Relaxed structures: CoNiZnGe

Films of CoNiZnGe with (110) faces were cut to different thicknesses. Each has the bulk's composition, and bare surfaces. The in-plane lattice was held at the bulk's, and all atoms relaxed.

CoNiZnGe (F-43m), spin-polarized, relaxed in r2SCAN+rVV10:
{"group": "F-43m", "cell": {"a": 5.722}, "sites": [["Co", "4a", 0, 0, 0], ["Ge", "4d", 0.25, 0.25, 0.75], ["Ni", "4b", 0, 0, 0.5], ["Zn", "4c", 0.25, 0.25, 0.25]]}

The (110) surface of CoNiZnGe (F-43m), 4.0 Å film, spin-polarized, relaxed in r2SCAN:
8
Lattice="5.7429 0 0 0 4.0608 0 0 0 15.0141" pbc="T T F"
Zn 4.363 0 6.246
Ge 1.382 0 6.424
Co 2.841 2.03 6.543
Ni 0.028 2.03 6.715
Ni 2.9 0 8.299
Co 5.712 0 8.471
Ge 4.254 2.03 8.59
Zn 1.492 2.03 8.768

The (110) surface of CoNiZnGe (F-43m), 4.0 Å film, spin-polarized, relaxed in PBEsol:
8
Lattice="5.6967 0 0 0 4.0282 0 0 0 15.0141" pbc="T T F"
Zn 4.206 0 6.218
Ge 1.485 0 6.41
Ni 0.121 2.014 6.623
Co 2.734 2.014 6.785
Co 5.582 0 8.229
Ni 2.969 0 8.391
Ge 4.333 2.014 8.604
Zn 1.357 2.014 8.796

The (110) surface of CoNiZnGe (F-43m), 4.0 Å film, spin-polarized, relaxed in r2SCAN+rVV10:
8
Lattice="5.7217 0 0 0 4.0458 0 0 0 15.0141" pbc="T T F"
Zn 4.346 0 6.243
Ge 1.377 0 6.42
Co 2.831 2.023 6.547
Ni 0.028 2.023 6.717
Ni 2.889 0 8.297
Co 5.691 0 8.467
Ge 4.238 2.023 8.594
Zn 1.486 2.023 8.771

The (110) surface of CoNiZnGe (F-43m), 6.0 Å film, spin-polarized, relaxed in r2SCAN:
12
Lattice="5.7429 0 0 0 4.0608 0 0 0 17.0282" pbc="T T F"
Zn 4.328 0 6.272
Ge 1.429 0 6.408
Co 2.849 2.03 6.529
Ni 0.016 2.03 6.609
Ni 2.876 0 8.514
Co 5.728 0 8.514
Zn 1.463 2.03 8.514
Ge 4.276 2.03 8.514
Ni 0.016 2.03 10.419
Co 2.849 2.03 10.499
Ge 1.429 0 10.621
Zn 4.328 0 10.756

The (110) surface of CoNiZnGe (F-43m), 6.0 Å film, spin-polarized, relaxed in PBEsol:
12
Lattice="5.6967 0 0 0 4.0282 0 0 0 17.0282" pbc="T T F"
Zn 4.269 0 6.243
Ge 1.443 0 6.437
Ni 0.026 2.014 6.613
Co 2.813 2.014 6.632
Ni 2.879 0 8.514
Co 5.661 0 8.514
Zn 1.415 2.014 8.514
Ge 4.273 2.014 8.514
Ni 0.026 2.014 10.416
Co 2.813 2.014 10.396
Ge 1.443 0 10.591
Zn 4.269 0 10.785

The (110) surface of CoNiZnGe (F-43m), 6.0 Å film, spin-polarized, relaxed in r2SCAN+rVV10:
12
Lattice="5.7217 0 0 0 4.0458 0 0 0 17.0282" pbc="T T F"
Zn 4.311 0 6.275
Ge 1.424 0 6.411
Co 2.839 2.023 6.537
Ni 0.016 2.023 6.613
Ni 2.867 0 8.514
Co 5.705 0 8.514
Zn 1.456 2.023 8.514
Ge 4.262 2.023 8.514
Ni 0.016 2.023 10.415
Co 2.839 2.023 10.491
Ge 1.424 0 10.617
Zn 4.311 0 10.753

The (110) surface of CoNiZnGe (F-43m), 8.1 Å film, spin-polarized, relaxed in r2SCAN:
16
Lattice="5.7429 0 0 0 4.0608 0 0 0 19.0423" pbc="T T F"
Zn 4.324 0 6.284
Ge 1.428 0 6.395
Co 2.837 2.03 6.546
Ni 0.035 2.03 6.599
Ni 2.865 0 8.527
Co 5.74 0 8.481
Ge 4.294 2.03 8.476
Zn 1.448 2.03 8.55
Zn 4.32 0 10.492
Ni 5.737 2.03 10.515
Ge 1.422 0 10.566
Co 2.868 2.03 10.562
Ni 2.907 0 12.443
Co 5.709 0 12.496
Ge 4.299 2.03 12.648
Zn 1.452 2.03 12.758

The (110) surface of CoNiZnGe (F-43m), 8.1 Å film, spin-polarized, relaxed in PBEsol:
16
Lattice="5.6967 0 0 0 4.0282 0 0 0 19.0423" pbc="T T F"
Zn 4.269 0 6.269
Ge 1.454 0 6.394
Ni 0.072 2.014 6.621
Co 2.778 2.014 6.654
Co 0.006 0 8.525
Ni 2.829 0 8.522
Ge 4.268 2.014 8.47
Zn 1.415 2.014 8.583
Zn 4.264 0 10.46
Co 2.854 2.014 10.518
Ni 5.677 2.014 10.521
Ge 1.419 0 10.572
Ni 2.92 0 12.421
Co 5.626 0 12.389
Ge 4.302 2.014 12.649
Zn 1.42 2.014 12.773

The (110) surface of CoNiZnGe (F-43m), 8.1 Å film, spin-polarized, relaxed in r2SCAN+rVV10:
16
Lattice="5.7217 0 0 0 4.0458 0 0 0 19.0423" pbc="T T F"
Zn 4.308 0 6.29
Ge 1.422 0 6.401
Ni 0.036 2.023 6.607
Co 2.827 2.023 6.556
Ni 2.855 0 8.527
Co 5.718 0 8.485
Ge 4.279 2.023 8.482
Zn 1.442 2.023 8.554
Zn 4.303 0 10.488
Ni 5.716 2.023 10.515
Ge 1.418 0 10.561
Co 2.857 2.023 10.558
Ni 2.896 0 12.436
Co 5.688 0 12.487
Ge 4.283 2.023 12.641
Zn 1.447 2.023 12.753
